Relaxed structures: KSnAs

Films of KSnAs with (10-10) faces were cut to different thicknesses. Each has the bulk's composition, and bare surfaces. The in-plane lattice was held at the bulk's, and all atoms relaxed.

KSnAs (P63mc), relaxed in PBEsol (Quantum ESPRESSO):
{"group": "P6_3mc", "cell": {"a": 4.104, "c": 12.671}, "sites": [["As", "2b", "1/3", "2/3", 0.6725], ["K", "2b", "1/3", "2/3", 0.9952], ["Sn", "2a", 0, 0, 0.2774]]}

The (10-10) surface of KSnAs (P63mc), 3.6 Å film, relaxed in r2SCAN (VASP):
6
Lattice="4.1385 0 0 0 12.8118 0 0 0 15.3668" pbc="T T F"
As 0 10.477 5.638
Sn 2.069 9.129 6.467
K 0 0.315 7.391
K 0 6.721 7.976
Sn 2.069 2.723 8.9
As 0 4.071 9.728

The (10-10) surface of KSnAs (P63mc), 3.6 Å film, relaxed in PBEsol (Quantum ESPRESSO):
6
Lattice="4.1042 0 0 0 12.6754 0 0 0 15.3668" pbc="T T F"
As 0 10.382 5.641
Sn 2.052 9.041 6.51
K 0 0.286 7.447
K 0 6.624 7.92
Sn 2.052 2.703 8.857
As 0 4.044 9.726

The (10-10) surface of KSnAs (P63mc), 7.1 Å film, relaxed in r2SCAN (VASP):
12
Lattice="4.1385 0 0 0 12.8118 0 0 0 18.9169" pbc="T T F"
K 0 6.838 6.36
As 0 10.094 6.512
Sn 2.069 9.206 7.97
Sn 2.069 2.852 8.325
K 0 12.698 8.371
As 0 4.56 8.6
As 2.069 10.966 10.317
K 2.069 6.292 10.545
Sn 0 9.258 10.592
Sn 0 2.801 10.947
As 2.069 3.688 12.405
K 2.069 0.432 12.557

The (10-10) surface of KSnAs (P63mc), 7.1 Å film, relaxed in PBEsol (Quantum ESPRESSO):
12
Lattice="4.1042 0 0 0 12.6754 0 0 0 18.9169" pbc="T T F"
K 0 6.766 6.379
As 0 9.978 6.523
Sn 2.052 9.104 8.004
Sn 2.052 2.81 8.362
K 0 12.557 8.367
As 0 4.541 8.611
As 2.052 10.879 10.306
K 2.052 6.22 10.55
Sn 0 9.147 10.554
Sn 0 2.766 10.913
As 2.052 3.641 12.394
K 2.052 0.428 12.538

The (10-10) surface of KSnAs (P63mc), 10.7 Å film, relaxed in r2SCAN (VASP):
18
Lattice="4.1385 0 0 0 12.8118 0 0 0 22.4671" pbc="T T F"
K 0 6.693 6.265
As 0 9.993 6.289
Sn 2.069 9.177 7.713
Sn 2.069 2.918 8.237
K 0 12.593 8.269
As 0 4.567 8.747
As 2.069 10.571 10.058
K 2.069 6.667 10.302
Sn 0 2.99 11.029
Sn 0 9.396 11.438
K 2.069 0.261 12.165
As 2.069 4.165 12.41
As 0 10.973 13.721
K 0 6.187 14.198
Sn 2.069 9.324 14.23
Sn 2.069 2.772 14.754
K 0 0.287 16.202
As 0 3.587 16.178

The (10-10) surface of KSnAs (P63mc), 10.7 Å film, relaxed in PBEsol (Quantum ESPRESSO):
18
Lattice="4.1042 0 0 0 12.6754 0 0 0 22.4671" pbc="T T F"
K 0 6.657 6.279
As 0 9.936 6.343
Sn 2.052 9.01 7.732
K 0 12.456 8.303
Sn 2.052 2.84 8.383
As 0 4.543 8.73
As 2.052 10.459 10.041
K 2.052 6.59 10.311
Sn 0 2.973 11.039
Sn 0 9.311 11.428
K 2.052 0.252 12.156
As 2.052 4.121 12.426
As 0 10.881 13.737
Sn 2.052 9.178 14.084
K 0 6.119 14.164
Sn 2.052 2.672 14.735
As 0 3.598 16.124
K 0 0.32 16.188

The (10-10) surface of KSnAs (P63mc), 14.2 Å film, relaxed in r2SCAN (VASP):
24
Lattice="4.1385 0 0 0 12.8118 0 0 0 26.0173" pbc="T T F"
As 0 9.286 5.818
K 0 5.989 6.508
K 0 12.311 7.258
Sn 2.069 8.9 7.402
Sn 2.069 2.996 8.09
As 0 3.993 9.437
As 2.069 10.803 9.352
K 2.069 6.661 10.357
Sn 0 9.688 10.739
K 2.069 0.637 11.335
Sn 0 3.465 12.173
As 0 11.359 12.912
As 2.069 4.953 13.106
Sn 2.069 9.871 13.844
K 0 7.043 14.682
Sn 2.069 3.282 15.279
K 0 0.255 15.66
As 2.069 10.399 16.58
As 0 4.397 16.665
Sn 0 9.402 17.927
Sn 0 2.495 18.616
K 2.069 5.905 18.759
K 2.069 12.395 19.509
As 2.069 2.881 20.199

The (10-10) surface of KSnAs (P63mc), 14.2 Å film, relaxed in PBEsol (Quantum ESPRESSO):
24
Lattice="4.1042 0 0 0 12.6754 0 0 0 26.0173" pbc="T T F"
As 0 9.14 5.859
K 0 5.901 6.636
K 0 12.131 7.237
Sn 2.052 8.762 7.471
Sn 2.052 2.915 8.168
As 2.052 10.73 9.343
As 0 3.893 9.544
K 2.052 6.599 10.402
Sn 0 9.617 10.736
K 2.052 0.696 11.297
Sn 0 3.457 12.292
As 0 11.332 12.866
As 2.052 4.994 13.152
Sn 2.052 9.795 13.726
K 0 7.034 14.72
Sn 2.052 3.279 15.282
K 0 0.261 15.615
As 2.052 10.231 16.473
As 0 4.392 16.674
Sn 0 9.253 17.85
Sn 0 2.425 18.546
K 2.052 5.793 18.78
K 2.052 12.239 19.382
As 2.052 2.802 20.158
